Relaxed structures: LaScAl2O6

Hydrostatic pressure was applied to LaScAl2O6. The atoms and the lattice relaxed at each pressure.

LaScAl2O6 (P4/mmm), at 5 GPa, relaxed in PBE (VASP):
{"group": "P4/mmm", "cell": {"a": 3.703, "c": 7.392}, "sites": [["Al", "2g", 0, 0, 0.2418], ["La", "1d", 0.5, 0.5, 0.5], ["O", "1a", 0, 0, 0], ["O", "1b", 0, 0, 0.5], ["O", "4i", 0, 0.5, 0.2386], ["Sc", "1c", 0.5, 0.5, 0]]}

LaScAl2O6 (P4/mmm), at 10 GPa, relaxed in PBE (VASP):
{"group": "P4/mmm", "cell": {"a": 3.676, "c": 7.336}, "sites": [["Al", "2g", 0, 0, 0.2421], ["La", "1d", 0.5, 0.5, 0.5], ["O", "1a", 0, 0, 0], ["O", "1b", 0, 0, 0.5], ["O", "4i", 0, 0.5, 0.2385], ["Sc", "1c", 0.5, 0.5, 0]]}

LaScAl2O6 (P4/mmm), at 15 GPa, relaxed in PBE (VASP):
{"group": "P4/mmm", "cell": {"a": 3.652, "c": 7.285}, "sites": [["Al", "2g", 0, 0, 0.2423], ["La", "1d", 0.5, 0.5, 0.5], ["O", "1a", 0, 0, 0], ["O", "1b", 0, 0, 0.5], ["O", "4i", 0, 0.5, 0.2384], ["Sc", "1c", 0.5, 0.5, 0]]}
